Crystal record: HfZr3Nb2N6 (P-6m2)

The starting structure is that of NbN (P6_3/mmc), with 1/2 of the Nb replaced by Zr and 1/6 of the Nb replaced by Hf in one ordered arrangement.

r2SCAN: meta-GGA DFT (our DFT code), gave the structure
PBEsol: plane-wave DFT (our DFT code), relaxed for itself
MACE-MPA-0: machine-learned potential, relaxed for itself

Computing times, on virtual CPUs of a shared Intel Xeon (Granite Rapids) server
Method | k-points | One run
r2SCAN (our DFT code) | 13×13×2 | 80 s on 2 CPUs
r2SCAN (VASP) | 13×13×2 | not given
PBEsol (our DFT code) | 13×13×2 | 1.9 min on 1 CPU
r2SCAN+D3(BJ)-ATM (our DFT code) | 13×13×2 | 65 s on 1 CPU
MACE-MPA-0 | n/a | under 1 s on 1 CPU
One run is the wall time to compute the 12-atom cell from scratch, at fixed geometry with those k-points, plus any analysis of its bands, orbitals and charges, which differs between methods.

The density of states is a broadened average over interpolated bands, and can be 20% or more from the value at the Fermi level itself.

Method | Formation energy (eV/atom) | Bulk modulus (GPa) | Density of states within 0.4 eV of E_F (states/eV per atom) | Shear modulus (GPa)
r2SCAN | −1.668 | n/a | 0.34 | n/a
PBEsol | −1.669 | 289 | 0.35 | 165
MACE-MPA-0 | −1.526 | 295 | n/a | 161

At 0 K, PBEsol finds no imaginary vibration at the zone centre.

data_HfZr3Nb2N6
_symmetry_space_group_name_H-M 'P-6m2'
_symmetry_Int_Tables_number 187
_cell_length_a 3.098
_cell_length_b 3.098
_cell_length_c 16.569
_cell_angle_alpha 90
_cell_angle_beta 90
_cell_angle_gamma 120
loop_
_atom_site_label
_atom_site_fract_x
_atom_site_fract_y
_atom_site_fract_z
N1 0.6667 0.3333 0.0814
N2 0.6667 0.3333 0.4132
N3 0.6667 0.3333 0.2531
Zr1 0.3333 0.6667 0.1653
Zr2 0.3333 0.6667 0.5
Nb1 0 0 0.3333
Hf1 0 0 0